Crystal record: NbTa2MoC4 (Cmm2)

NbTa2MoC4 was built from NbW2MoC4 (Cmm2; itself made from WMoC2 by substitution) by replacing W by Ta.

We optimised the atoms and lattice with plane-wave PBE in GPAW, keeping the symmetry. For comparison we relaxed it with the machine-learned potential MACE-MPA-0.

Computing times, on virtual CPUs of a shared server
Method | k-points | One run
PBE (GPAW) | 9×9×8 | 2.7 min on 4 CPUs
rSCAN (VASP) | 9×9×8 | not given
MACE-MPA-0 | n/a | under 1 s on 1 CPU
One run is the wall time to compute the 8-atom cell from scratch, at fixed geometry with those k-points, plus any analysis of its bands, orbitals and charges, which differs between methods.

The density of states is a broadened average over interpolated bands, and can be 20% or more from the value at the Fermi level itself. The formation energy's elemental references include diamond-cubic C.

{"space_group": "Cmm2 (No. 35)", "abc_angstrom": [5.74, 6.043, 5.213], "angles": [90, 90, 90], "sites": [["C", "4c", 0.25, 0.25, 0.003], ["C", "4d", 0.245, 0, 0.4971], ["Nb", "2b", 0, 0.5, 0.1689], ["Mo", "2a", 0, 0, 0.1658], ["Ta", "4e", 0, 0.2454, 0.6659]]}

Property | Method and value
Formation energy (eV/atom) | PBE gives −0.215, MACE-MPA-0 gives −0.213
Volume per atom (Å³) | PBE gives 11.30, MACE-MPA-0 gives 11.35
Bulk modulus (GPa) | MACE-MPA-0 gives 335
Density of states at E_F (states/eV per atom) | PBE gives 0.71

It has no band gap in PBE.

At 0 K, MACE-MPA-0 finds no imaginary vibration in a supercell of 64 atoms.